Relaxed structures: Ba2ZrTiO6

In Ba2ZrTiO6, every Ti atom was replaced by Nb, Sn or Hf. Each began in the structure of Ba2ZrTiO6, and the atoms and the lattice relaxed within its symmetry.

Ba2ZrHfO6 (P4/mmm), held on the lattice of Ba2ZrTiO6, relaxed in PBEsol (VASP):
{"group": "P4/mmm", "cell": {"a": 4.106, "c": 8.141}, "sites": [["Ba", "2h", 0.5, 0.5, 0.2492], ["Hf", "1a", 0, 0, 0], ["O", "2e", 0, 0.5, 0.5], ["O", "2f", 0, 0.5, 0], ["O", "2g", 0, 0, 0.2485], ["Zr", "1b", 0, 0, 0.5]]}
